Relaxed structures: Sc2FeRuIn2

A uniaxial stress strained Sc2FeRuIn2 along [100]. Positive strain is tensile. Indices refer to the conventional cell of the ordered crystal (Amm2). On the tetragonal axes of the simpler crystal in which Ru and Fe aren't told apart, [100] is of the type <110>. The atoms and the rest of the lattice relaxed, so that the only stress is the imposed one.

Sc2FeRuIn2 (Amm2), relaxed in r2SCAN (our DFT code):
{"group": "Amm2", "cell": {"a": 4.673, "b": 4.674, "c": 9.72}, "sites": [["Fe", "2b", 0.5, 0, 0.1427], ["In", "2a", 0, 0, 0.3022], ["In", "2b", 0.5, 0, 0.8021], ["Ru", "2a", 0, 0, 0.6418], ["Sc", "2a", 0, 0, 0.0018], ["Sc", "2b", 0.5, 0, 0.5027]]}

Sc2FeRuIn2 (Amm2), relaxed in optB86b-vdW (VASP):
{"group": "Amm2", "cell": {"a": 4.679, "b": 4.68, "c": 9.622}, "sites": [["Fe", "2b", 0.5, 0, 0.1404], ["In", "2a", 0, 0, 0.3038], ["In", "2b", 0.5, 0, 0.8043], ["Ru", "2a", 0, 0, 0.6408], ["Sc", "2a", 0, 0, 0.0017], ["Sc", "2b", 0.5, 0, 0.5025]]}

Sc2FeRuIn2 (Amm2), relaxed in SOGGA (VASP):
{"group": "Amm2", "cell": {"a": 4.639, "b": 4.64, "c": 9.55}, "sites": [["Fe", "2b", 0.5, 0, 0.142], ["In", "2a", 0, 0, 0.3033], ["In", "2b", 0.5, 0, 0.8034], ["Ru", "2a", 0, 0, 0.6417], ["Sc", "2a", 0, 0, 0.0012], ["Sc", "2b", 0.5, 0, 0.5018]]}

Sc2FeRuIn2 (Amm2), relaxed in r2SCAN+rVV10 (our DFT code):
{"group": "Amm2", "cell": {"a": 4.662, "b": 4.662, "c": 9.656}, "sites": [["Fe", "2b", 0.5, 0, 0.1427], ["In", "2a", 0, 0, 0.3026], ["In", "2b", 0.5, 0, 0.8026], ["Ru", "2a", 0, 0, 0.6419], ["Sc", "2a", 0, 0, 0.0013], ["Sc", "2b", 0.5, 0, 0.5022]]}

Sc2FeRuIn2 (Amm2), relaxed in LDA (SIESTA):
{"group": "Amm2", "cell": {"a": 4.608, "b": 4.609, "c": 9.487}, "sites": [["Fe", "2b", 0.5, 0, 0.1395], ["In", "2a", 0, 0, 0.3042], ["In", "2b", 0.5, 0, 0.8049], ["Ru", "2a", 0, 0, 0.6397], ["Sc", "2a", 0, 0, 0.0023], ["Sc", "2b", 0.5, 0, 0.5029]]}

Sc2FeRuIn2 (Amm2), +1.2% uniaxial strain along [100], relaxed in HSE06 (our DFT code):
{"group": "Amm2", "cell": {"a": 4.723, "b": 4.668, "c": 9.674}, "sites": [["Fe", "2b", 0.5, 0, 0.8572], ["In", "2a", 0, 0, 0.6974], ["In", "2b", 0.5, 0, 0.1983], ["Ru", "2a", 0, 0, 0.3581], ["Sc", "2a", 0, 0, 0.9986], ["Sc", "2b", 0.5, 0, 0.4969]]}

Sc2FeRuIn2 (Amm2), +1.2% uniaxial strain along [100], relaxed in PBEsol (our DFT code):
{"group": "Amm2", "cell": {"a": 4.704, "b": 4.651, "c": 9.495}, "sites": [["Fe", "2b", 0.5, 0, 0.8589], ["In", "2a", 0, 0, 0.6957], ["In", "2b", 0.5, 0, 0.1959], ["Ru", "2a", 0, 0, 0.3591], ["Sc", "2a", 0, 0, 0.9988], ["Sc", "2b", 0.5, 0, 0.4982]]}

Sc2FeRuIn2 (Amm2), +1.2% uniaxial strain along [100], relaxed in r2SCAN (our DFT code):
{"group": "Amm2", "cell": {"a": 4.73, "b": 4.676, "c": 9.642}, "sites": [["Fe", "2b", 0.5, 0, 0.8574], ["In", "2a", 0, 0, 0.6969], ["In", "2b", 0.5, 0, 0.1973], ["Ru", "2a", 0, 0, 0.3583], ["Sc", "2a", 0, 0, 0.9988], ["Sc", "2b", 0.5, 0, 0.4979]]}

Sc2FeRuIn2 (Amm2), +1.2% uniaxial strain along [100], relaxed in SOGGA (VASP):
{"group": "Amm2", "cell": {"a": 4.695, "b": 4.643, "c": 9.471}, "sites": [["Fe", "2b", 0.5, 0, 0.8582], ["In", "2a", 0, 0, 0.6959], ["In", "2b", 0.5, 0, 0.196], ["Ru", "2a", 0, 0, 0.3584], ["Sc", "2a", 0, 0, 0.9994], ["Sc", "2b", 0.5, 0, 0.4987]]}

Sc2FeRuIn2 (Amm2), +1.2% uniaxial strain along [100], relaxed in r2SCAN+rVV10 (our DFT code):
{"group": "Amm2", "cell": {"a": 4.718, "b": 4.665, "c": 9.578}, "sites": [["Fe", "2b", 0.5, 0, 0.8574], ["In", "2a", 0, 0, 0.6965], ["In", "2b", 0.5, 0, 0.1969], ["Ru", "2a", 0, 0, 0.3581], ["Sc", "2a", 0, 0, 0.9993], ["Sc", "2b", 0.5, 0, 0.4984]]}

Sc2FeRuIn2 (Amm2), +1.2% uniaxial strain along [100], relaxed in LDA (SIESTA):
{"group": "Amm2", "cell": {"a": 4.663, "b": 4.613, "c": 9.401}, "sites": [["Fe", "2b", 0.5, 0, 0.8607], ["In", "2a", 0, 0, 0.695], ["In", "2b", 0.5, 0, 0.1945], ["Ru", "2a", 0, 0, 0.3603], ["Sc", "2a", 0, 0, 0.9984], ["Sc", "2b", 0.5, 0, 0.4977]]}

Sc2FeRuIn2 (Amm2), +2.4% uniaxial strain along [100], relaxed in HSE06 (our DFT code):
{"group": "Amm2", "cell": {"a": 4.779, "b": 4.672, "c": 9.601}, "sites": [["Fe", "2b", 0.5, 0, 0.8572], ["In", "2a", 0, 0, 0.6966], ["In", "2b", 0.5, 0, 0.1978], ["Ru", "2a", 0, 0, 0.3581], ["Sc", "2a", 0, 0, 0.9993], ["Sc", "2b", 0.5, 0, 0.4976]]}

Sc2FeRuIn2 (Amm2), +2.4% uniaxial strain along [100], relaxed in PBEsol (our DFT code):
{"group": "Amm2", "cell": {"a": 4.759, "b": 4.654, "c": 9.421}, "sites": [["Fe", "2b", 0.5, 0, 0.859], ["In", "2a", 0, 0, 0.695], ["In", "2b", 0.5, 0, 0.1953], ["Ru", "2a", 0, 0, 0.3591], ["Sc", "2a", 0, 0, 0.9995], ["Sc", "2b", 0.5, 0, 0.4987]]}

Sc2FeRuIn2 (Amm2), +2.4% uniaxial strain along [100], relaxed in r2SCAN (our DFT code):
{"group": "Amm2", "cell": {"a": 4.786, "b": 4.678, "c": 9.568}, "sites": [["Fe", "2b", 0.5, 0, 0.8575], ["In", "2a", 0, 0, 0.6961], ["In", "2b", 0.5, 0, 0.1968], ["Ru", "2a", 0, 0, 0.3583], ["Sc", "2a", 0, 0, 0.9994], ["Sc", "2b", 0.5, 0, 0.4985]]}

Sc2FeRuIn2 (Amm2), +2.4% uniaxial strain along [100], relaxed in SOGGA (VASP):
{"group": "Amm2", "cell": {"a": 4.75, "b": 4.646, "c": 9.398}, "sites": [["Fe", "2b", 0.5, 0, 0.8583], ["In", "2a", 0, 0, 0.6951], ["In", "2b", 0.5, 0, 0.1955], ["Ru", "2a", 0, 0, 0.3585], ["Sc", "2a", 0, 0, 0], ["Sc", "2b", 0.5, 0, 0.4993]]}

Sc2FeRuIn2 (Amm2), +2.4% uniaxial strain along [100], relaxed in r2SCAN+rVV10 (our DFT code):
{"group": "Amm2", "cell": {"a": 4.774, "b": 4.668, "c": 9.505}, "sites": [["Fe", "2b", 0.5, 0, 0.8575], ["In", "2a", 0, 0, 0.6957], ["In", "2b", 0.5, 0, 0.1963], ["Ru", "2a", 0, 0, 0.3582], ["Sc", "2a", 0, 0, 0.9999], ["Sc", "2b", 0.5, 0, 0.4991]]}

Sc2FeRuIn2 (Amm2), +2.4% uniaxial strain along [100], relaxed in LDA (SIESTA):
{"group": "Amm2", "cell": {"a": 4.719, "b": 4.614, "c": 9.335}, "sites": [["Fe", "2b", 0.5, 0, 0.8608], ["In", "2a", 0, 0, 0.6943], ["In", "2b", 0.5, 0, 0.1941], ["Ru", "2a", 0, 0, 0.3604], ["Sc", "2a", 0, 0, 0.999], ["Sc", "2b", 0.5, 0, 0.4981]]}

Sc2FeRuIn2 (Amm2), +3.6% uniaxial strain along [100], relaxed in HSE06 (our DFT code):
{"group": "Amm2", "cell": {"a": 4.835, "b": 4.677, "c": 9.532}, "sites": [["Fe", "2b", 0.5, 0, 0.8571], ["In", "2a", 0, 0, 0.6959], ["In", "2b", 0.5, 0, 0.1973], ["Ru", "2a", 0, 0, 0.3582], ["Sc", "2a", 0, 0, 0.9999], ["Sc", "2b", 0.5, 0, 0.4983]]}

Sc2FeRuIn2 (Amm2), +3.6% uniaxial strain along [100], relaxed in PBEsol (our DFT code):
{"group": "Amm2", "cell": {"a": 4.815, "b": 4.657, "c": 9.355}, "sites": [["Fe", "2b", 0.5, 0, 0.8592], ["In", "2a", 0, 0, 0.6942], ["In", "2b", 0.5, 0, 0.1947], ["Ru", "2a", 0, 0, 0.3592], ["Sc", "2a", 0, 0, 0], ["Sc", "2b", 0.5, 0, 0.4992]]}

Sc2FeRuIn2 (Amm2), +3.6% uniaxial strain along [100], relaxed in r2SCAN (our DFT code):
{"group": "Amm2", "cell": {"a": 4.842, "b": 4.681, "c": 9.499}, "sites": [["Fe", "2b", 0.5, 0, 0.8576], ["In", "2a", 0, 0, 0.6952], ["In", "2b", 0.5, 0, 0.1962], ["Ru", "2a", 0, 0, 0.3584], ["Sc", "2a", 0, 0, 0], ["Sc", "2b", 0.5, 0, 0.4992]]}

Sc2FeRuIn2 (Amm2), +3.6% uniaxial strain along [100], relaxed in optB86b-vdW (VASP):
{"group": "Amm2", "cell": {"a": 4.847, "b": 4.688, "c": 9.405}, "sites": [["Fe", "2b", 0.5, 0, 0.8601], ["In", "2a", 0, 0, 0.6938], ["In", "2b", 0.5, 0, 0.194], ["Ru", "2a", 0, 0, 0.3595], ["Sc", "2a", 0, 0, 0.0001], ["Sc", "2b", 0.5, 0, 0.4991]]}

Sc2FeRuIn2 (Amm2), +3.6% uniaxial strain along [100], relaxed in SOGGA (VASP):
{"group": "Amm2", "cell": {"a": 4.806, "b": 4.649, "c": 9.332}, "sites": [["Fe", "2b", 0.5, 0, 0.8584], ["In", "2a", 0, 0, 0.6944], ["In", "2b", 0.5, 0, 0.1949], ["Ru", "2a", 0, 0, 0.3585], ["Sc", "2a", 0, 0, 0.0006], ["Sc", "2b", 0.5, 0, 0.4998]]}

Sc2FeRuIn2 (Amm2), +3.6% uniaxial strain along [100], relaxed in r2SCAN+rVV10 (our DFT code):
{"group": "Amm2", "cell": {"a": 4.83, "b": 4.671, "c": 9.438}, "sites": [["Fe", "2b", 0.5, 0, 0.8575], ["In", "2a", 0, 0, 0.6949], ["In", "2b", 0.5, 0, 0.1958], ["Ru", "2a", 0, 0, 0.3582], ["Sc", "2a", 0, 0, 0.0005], ["Sc", "2b", 0.5, 0, 0.4997]]}

Sc2FeRuIn2 (Amm2), +3.6% uniaxial strain along [100], relaxed in LDA (SIESTA):
{"group": "Amm2", "cell": {"a": 4.774, "b": 4.613, "c": 9.283}, "sites": [["Fe", "2b", 0.5, 0, 0.861], ["In", "2a", 0, 0, 0.6936], ["In", "2b", 0.5, 0, 0.1936], ["Ru", "2a", 0, 0, 0.3605], ["Sc", "2a", 0, 0, 0.9995], ["Sc", "2b", 0.5, 0, 0.4984]]}

Sc2FeRuIn2 (Amm2), +3.6% uniaxial strain along [100], other dimensions held, relaxed in HSE06 (our DFT code):
{"group": "Amm2", "cell": {"a": 4.835, "b": 4.665, "c": 9.751}, "sites": [["Fe", "2b", 0.5, 0, 0.8569], ["In", "2a", 0, 0, 0.6975], ["In", "2b", 0.5, 0, 0.1991], ["Ru", "2a", 0, 0, 0.3585], ["Sc", "2a", 0, 0, 0.9981], ["Sc", "2b", 0.5, 0, 0.4965]]}

Sc2FeRuIn2 (Amm2), +3.6% uniaxial strain along [100], other dimensions held, relaxed in PBEsol (our DFT code):
{"group": "Amm2", "cell": {"a": 4.815, "b": 4.649, "c": 9.574}, "sites": [["Fe", "2b", 0.5, 0, 0.8588], ["In", "2a", 0, 0, 0.6959], ["In", "2b", 0.5, 0, 0.1967], ["Ru", "2a", 0, 0, 0.3593], ["Sc", "2a", 0, 0, 0.9984], ["Sc", "2b", 0.5, 0, 0.4975]]}

Sc2FeRuIn2 (Amm2), +3.6% uniaxial strain along [100], other dimensions held, relaxed in r2SCAN (our DFT code):
{"group": "Amm2", "cell": {"a": 4.842, "b": 4.674, "c": 9.72}, "sites": [["Fe", "2b", 0.5, 0, 0.8573], ["In", "2a", 0, 0, 0.6969], ["In", "2b", 0.5, 0, 0.1982], ["Ru", "2a", 0, 0, 0.3585], ["Sc", "2a", 0, 0, 0.9983], ["Sc", "2b", 0.5, 0, 0.4974]]}

Sc2FeRuIn2 (Amm2), +3.6% uniaxial strain along [100], other dimensions held, relaxed in SOGGA (VASP):
{"group": "Amm2", "cell": {"a": 4.806, "b": 4.64, "c": 9.55}, "sites": [["Fe", "2b", 0.5, 0, 0.858], ["In", "2a", 0, 0, 0.696], ["In", "2b", 0.5, 0, 0.1969], ["Ru", "2a", 0, 0, 0.3586], ["Sc", "2a", 0, 0, 0.9991], ["Sc", "2b", 0.5, 0, 0.4981]]}

Sc2FeRuIn2 (Amm2), +3.6% uniaxial strain along [100], other dimensions held, relaxed in r2SCAN+rVV10 (our DFT code):
{"group": "Amm2", "cell": {"a": 4.83, "b": 4.662, "c": 9.655}, "sites": [["Fe", "2b", 0.5, 0, 0.8572], ["In", "2a", 0, 0, 0.6965], ["In", "2b", 0.5, 0, 0.1977], ["Ru", "2a", 0, 0, 0.3583], ["Sc", "2a", 0, 0, 0.9989], ["Sc", "2b", 0.5, 0, 0.498]]}

Sc2FeRuIn2 (Amm2), +3.6% uniaxial strain along [100], other dimensions held, relaxed in LDA (SIESTA):
{"group": "Amm2", "cell": {"a": 4.774, "b": 4.609, "c": 9.487}, "sites": [["Fe", "2b", 0.5, 0, 0.8607], ["In", "2a", 0, 0, 0.695], ["In", "2b", 0.5, 0, 0.1954], ["Ru", "2a", 0, 0, 0.3607], ["Sc", "2a", 0, 0, 0.998], ["Sc", "2b", 0.5, 0, 0.4969]]}
